Relaxed structures: GaB2P3

In GaB2P3, one P atom in 15 (next to 2 B) was replaced by Si, S or Ge. All runs used one cell of 30 atoms, in which the atoms and the lattice relaxed.

Si substituting for P (next to 2 B) in GaB2P3 (I-4m2), 1 in 15, relaxed in PBE (VASP):
30
Lattice="3.3434 -6.8296 0 6.6888 3.4157 0 -5.0161 1.707 7.5764" pbc="T T T"
Si 3.344 -5.122 1.649
P -0.011 -1.733 1.583
P 3.355 -1.682 1.583
P 6.73 -1.717 1.582
P 3.302 1.718 1.582
B 3.346 -3.359 2.681
B 6.688 -3.414 2.665
B -0.003 -0.055 2.681
B 3.337 0.016 2.66
B 6.696 -0.015 2.66
P 1.677 -3.403 3.797
P 5.011 -3.395 3.794
P -1.667 -0.02 3.794
P 1.666 -0.012 3.797
P 5.016 0.001 3.792
B -1.68 -1.705 4.911
B 1.672 -1.707 4.91
B 5.024 -1.709 4.911
B -1.664 1.698 4.898
B 1.665 1.717 4.898
P 0.013 -5.128 6.004
P 0.004 -1.7 6.007
P 3.339 -1.715 6.007
P 0 1.707 6.016
P 3.33 1.713 6.004
Ga -0.067 -3.415 7.515
Ga 3.411 0.001 7.515
Ga -3.344 0 7.562
Ga 0.023 -0.003 7.563
Ga -0.023 3.418 7.563

S substituting for P (next to 2 B) in GaB2P3 (I-4m2), 1 in 15, relaxed in PBE (VASP):
30
Lattice="3.4008 -6.827 0 6.7646 3.3951 0 -5.0827 1.7159 7.4843" pbc="T T T"
Ga 1.697 -1.709 0.003
P -0.006 -1.707 1.547
P 3.399 -1.71 1.547
S 3.397 -5.122 1.574
P 6.801 -1.717 1.56
P 3.357 1.695 1.56
B 6.779 -3.425 2.633
B 3.384 -0.01 2.64
B 6.774 -0.012 2.64
B 3.392 -3.376 2.669
B 0.001 -0.041 2.669
P 1.694 -3.414 3.75
P 5.092 -3.422 3.744
P -1.699 0.005 3.744
P 1.699 -0.003 3.75
P 5.079 -0.011 3.74
B -1.684 -1.702 4.84
B 5.078 -1.715 4.84
B -1.697 1.708 4.85
B 1.69 1.702 4.85
B 1.697 -1.709 4.852
P -0.001 -5.132 5.929
P -0.004 -1.686 5.933
P 3.397 -1.731 5.933
P -0.004 1.705 5.937
P 3.394 1.715 5.929
Ga 0.059 -3.411 7.431
Ga 3.335 -0.007 7.431
Ga 0.019 0.009 7.483
Ga -0.026 3.4 7.483

Ge substituting for P (next to 2 B) in GaB2P3 (I-4m2), 1 in 15, relaxed in PBE (VASP):
30
Lattice="3.347 -6.8462 0 6.6989 3.4253 0 -5.023 1.7105 7.5862" pbc="T T T"
Ge 3.348 -5.134 1.64
P -0.008 -1.752 1.585
P 3.356 -1.67 1.585
P 6.736 -1.724 1.586
P 3.311 1.726 1.586
B 6.697 -3.422 2.67
B 3.35 -3.331 2.701
B -0.002 -0.091 2.701
B 3.341 0.023 2.664
B 6.706 -0.02 2.664
P 1.678 -3.407 3.805
P 5.017 -3.394 3.802
P -1.669 -0.029 3.802
P 1.67 -0.016 3.805
P 5.023 0.001 3.799
B -1.686 -1.713 4.921
B 1.674 -1.711 4.918
B 5.034 -1.71 4.921
B -1.661 1.698 4.901
B 1.662 1.726 4.901
P 0.02 -5.145 6.008
P 0.004 -1.695 6.015
P 3.344 -1.727 6.015
P 0 1.712 6.026
P 3.328 1.723 6.008
Ga -0.029 -3.423 7.502
Ga 3.377 0 7.502
Ga -3.349 -0.001 7.573
Ga 0.019 -0.001 7.577
Ga -0.018 3.425 7.577
